W2CSi (Pmn21)

W2CSi was modelled from Mo2CSi (Pmn21; itself made from TiSi by substitution) by replacing Mo by W.

The geometry is from r2SCAN (500 eV cutoff) under symmetry constraints. Values from the hybrid HSE06, PBEsol and the hybrid HSEsol+SOC follow a separate relaxation.

Computing times, on virtual CPUs of a shared Intel Xeon server
Method | k-points | One run
r2SCAN | 12×6×7 | 2.9 min on 1 CPU
PBEsol | 12×6×7 | 1.9 min on 1 CPU
r2SCAN+SOC | 12×6×7 | 3.7 min on 2 CPUs
HSE06 | 10×5×6 | 2.6 min on 4 CPUs
HSEsol+SOC | 10×5×6 | 6.6 min on 16 CPUs
One run is the wall time to compute the 8-atom cell from scratch, at fixed geometry with those k-points, plus any analysis of its bands, orbitals and charges, which differs between methods.

The formation energy's elemental references include diamond-cubic C. HSE06 tends to make a metal's bands too wide and its moments too large, so a GGA is often nearer to measurement. HSEsol+SOC tends to make a metal's bands too wide and its moments too large, so a GGA is often nearer to measurement. HSEsol is HSE06's screened hybrid on PBEsol in place of PBE. The density of states is a broadened average over interpolated bands, and can be 20% or more from the value at the Fermi level itself.

Property | Method and value
Formation energy (eV/atom) | r2SCAN gives 0.093, HSE06 gives 0.111, PBEsol gives 0.018
Volume per atom (Å³) | r2SCAN gives 12.94, HSE06 gives 12.80, PBEsol gives 12.77, HSEsol+SOC gives 12.60
Bulk modulus (GPa) | PBEsol gives 258
Density of states at E_F (states/eV per atom) | r2SCAN gives 0.44, HSE06 gives 0.34, PBEsol gives 0.49, HSEsol+SOC gives 0.36
Shear modulus (GPa) | PBEsol gives 116
Debye temperature from elasticity (K) | PBEsol gives 421

It has no band gap in r2SCAN, and the states at the Fermi level are mainly W d. It has none in HSE06 or HSEsol+SOC either. The machine-learned potential MACE-MPA-0 disagrees on the shear modulus, giving 76 GPa.

At 0 K, PBEsol finds an imaginary vibration in a supercell of 128 atoms, which may only come from too few k-points. In r2SCAN it is unstable against its elements.

The crystal is orthorhombic (Pmn21). Its primitive cell in POSCAR format:
W2CSi
1.0
3.012 0 0
0 6.5963 0
0 0 5.2084
C Si W
2 2 4
Direct
0.5 0.329 0.2618
0 0.671 0.7618
0 0.1998 0.8169
0.5 0.8002 0.3169
0 0.1148 0.3208
0.5 0.4845 0.6005
0.5 0.8852 0.8208
0 0.5155 0.1005